Relaxed structures: Al3B3N5P

In Al3B3N5P, every Al atom was replaced by Ga or In. Each began in the structure of Al3B3N5P, and the atoms and the lattice relaxed within its symmetry.

Ga3B3N5P (P-6m2), held on the lattice of Al3B3N5P, relaxed in rev-vdW-DF2 (VASP):
{"group": "P-6m2", "cell": {"a": 2.983, "c": 20.84}, "sites": [["B", "1b", 0, 0, 0.5], ["B", "2g", 0, 0, 0.3387], ["Ga", "1a", 0, 0, 0], ["Ga", "2g", 0, 0, 0.1731], ["N", "1c", "1/3", "2/3", 0], ["N", "2h", "1/3", "2/3", 0.3386], ["N", "2i", "2/3", "1/3", 0.1727], ["P", "1f", "2/3", "1/3", 0.5]]}
